Relaxed structures: Sb2Se3

In a sheet of Sb2Se3, every Sb atom was replaced by Sc or Bi. Each began in the structure of Sb2Se3, and the atoms and the in-plane lattice relaxed within its symmetry.

A sheet of Sc2Se3, relaxed in PBEsol (VASP):
10
Lattice="3.7911 0 0 0 9.3248 0 0 0 19.2474" pbc="T T F"
Se 0.948 1.5 6.932
Se 2.843 4.718 7.981
Sc 2.843 0.208 8.078
Se 0.948 7.742 8.949
Sc 0.948 3.28 8.987
Se 2.843 1.582 10.298
Sc 2.843 6.045 10.261
Sc 0.948 9.117 11.169
Se 0.948 4.606 11.266
Se 2.843 7.824 12.315
